Relaxed structures: Sc4In2AlN7

In Sc4In2AlN7, every Al atom was replaced by Ga or Y. Each began in the structure of Sc4In2AlN7, and the atoms and the lattice relaxed within its symmetry.

Sc4In2AlN7 (R3m), relaxed in r2SCAN:
{"group": "R3m", "cell": {"a": 3.18, "c": 54.17}, "sites": [["Al", "3a", 0, 0, 0.5706], ["In", "3a", 0, 0, 0.2837], ["In", "3a", 0, 0, 0.4292], ["N", "3a", 0, 0, 0.0703], ["N", "3a", 0, 0, 0.2165], ["N", "3a", 0, 0, 0.3564], ["N", "3a", 0, 0, 0.5019], ["N", "3a", 0, 0, 0.6424], ["N", "3a", 0, 0, 0.7879], ["N", "3a", 0, 0, 0.9241], ["Sc", "3a", 0, 0, 0.1446], ["Sc", "3a", 0, 0, 0.7139], ["Sc", "3a", 0, 0, 0.8593], ["Sc", "3a", 0, 0, 0.9991]]}

Sc4In2AlN7 (R3m), relaxed in PBEsol:
{"group": "R3m", "cell": {"a": 3.169, "c": 53.878}, "sites": [["Al", "3a", 0, 0, 0.5704], ["In", "3a", 0, 0, 0.2839], ["In", "3a", 0, 0, 0.4292], ["N", "3a", 0, 0, 0.0702], ["N", "3a", 0, 0, 0.2162], ["N", "3a", 0, 0, 0.3565], ["N", "3a", 0, 0, 0.5018], ["N", "3a", 0, 0, 0.6427], ["N", "3a", 0, 0, 0.7881], ["N", "3a", 0, 0, 0.924], ["Sc", "3a", 0, 0, 0.1446], ["Sc", "3a", 0, 0, 0.7139], ["Sc", "3a", 0, 0, 0.8592], ["Sc", "3a", 0, 0, 0.9992]]}

Sc4In2AlN7 (R3m), relaxed in r2SCAN+D3(BJ)-ATM:
{"group": "R3m", "cell": {"a": 3.173, "c": 54.039}, "sites": [["Al", "3a", 0, 0, 0.4294], ["In", "3a", 0, 0, 0.5708], ["In", "3a", 0, 0, 0.7163], ["N", "3a", 0, 0, 0.0759], ["N", "3a", 0, 0, 0.2121], ["N", "3a", 0, 0, 0.3576], ["N", "3a", 0, 0, 0.4981], ["N", "3a", 0, 0, 0.6436], ["N", "3a", 0, 0, 0.7835], ["N", "3a", 0, 0, 0.9297], ["Sc", "3a", 0, 0, 0.0009], ["Sc", "3a", 0, 0, 0.1406], ["Sc", "3a", 0, 0, 0.2861], ["Sc", "3a", 0, 0, 0.8554]]}

Sc4In2GaN7 (R3m), relaxed in PBEsol:
{"group": "R3m", "cell": {"a": 3.187, "c": 53.95}, "sites": [["Ga", "3a", 0, 0, 0.5702], ["In", "3a", 0, 0, 0.2844], ["In", "3a", 0, 0, 0.4291], ["N", "3a", 0, 0, 0.0702], ["N", "3a", 0, 0, 0.2152], ["N", "3a", 0, 0, 0.3567], ["N", "3a", 0, 0, 0.5014], ["N", "3a", 0, 0, 0.6432], ["N", "3a", 0, 0, 0.7879], ["N", "3a", 0, 0, 0.9251], ["Sc", "3a", 0, 0, 0.1442], ["Sc", "3a", 0, 0, 0.714], ["Sc", "3a", 0, 0, 0.8587], ["Sc", "3a", 0, 0, 0.9995]]}

Sc4In2GaN7 (R3m), relaxed in r2SCAN+D3(BJ)-ATM:
{"group": "R3m", "cell": {"a": 3.192, "c": 54.114}, "sites": [["Ga", "3a", 0, 0, 0.4296], ["In", "3a", 0, 0, 0.5709], ["In", "3a", 0, 0, 0.7157], ["N", "3a", 0, 0, 0.0748], ["N", "3a", 0, 0, 0.2122], ["N", "3a", 0, 0, 0.3571], ["N", "3a", 0, 0, 0.4985], ["N", "3a", 0, 0, 0.6434], ["N", "3a", 0, 0, 0.7846], ["N", "3a", 0, 0, 0.9296], ["Sc", "3a", 0, 0, 0.0006], ["Sc", "3a", 0, 0, 0.1411], ["Sc", "3a", 0, 0, 0.286], ["Sc", "3a", 0, 0, 0.8557]]}

Sc4In2YN7 (R3m), relaxed in r2SCAN:
{"group": "R3m", "cell": {"a": 3.269, "c": 55.321}, "sites": [["In", "3a", 0, 0, 0.5718], ["In", "3a", 0, 0, 0.7124], ["N", "3a", 0, 0, 0.07], ["N", "3a", 0, 0, 0.2138], ["N", "3a", 0, 0, 0.3543], ["N", "3a", 0, 0, 0.5014], ["N", "3a", 0, 0, 0.642], ["N", "3a", 0, 0, 0.7883], ["N", "3a", 0, 0, 0.9296], ["Sc", "3a", 0, 0, 0.145], ["Sc", "3a", 0, 0, 0.2855], ["Sc", "3a", 0, 0, 0.8582], ["Sc", "3a", 0, 0, 0.9988], ["Y", "3a", 0, 0, 0.4288]]}

Sc4In2YN7 (R3m), relaxed in r2SCAN+D3(BJ)-ATM:
{"group": "R3m", "cell": {"a": 3.261, "c": 55.181}, "sites": [["In", "3a", 0, 0, 0.2876], ["In", "3a", 0, 0, 0.4282], ["N", "3a", 0, 0, 0.0704], ["N", "3a", 0, 0, 0.2117], ["N", "3a", 0, 0, 0.358], ["N", "3a", 0, 0, 0.4986], ["N", "3a", 0, 0, 0.6457], ["N", "3a", 0, 0, 0.7862], ["N", "3a", 0, 0, 0.93], ["Sc", "3a", 0, 0, 0.0012], ["Sc", "3a", 0, 0, 0.1418], ["Sc", "3a", 0, 0, 0.7145], ["Sc", "3a", 0, 0, 0.8549], ["Y", "3a", 0, 0, 0.5712]]}
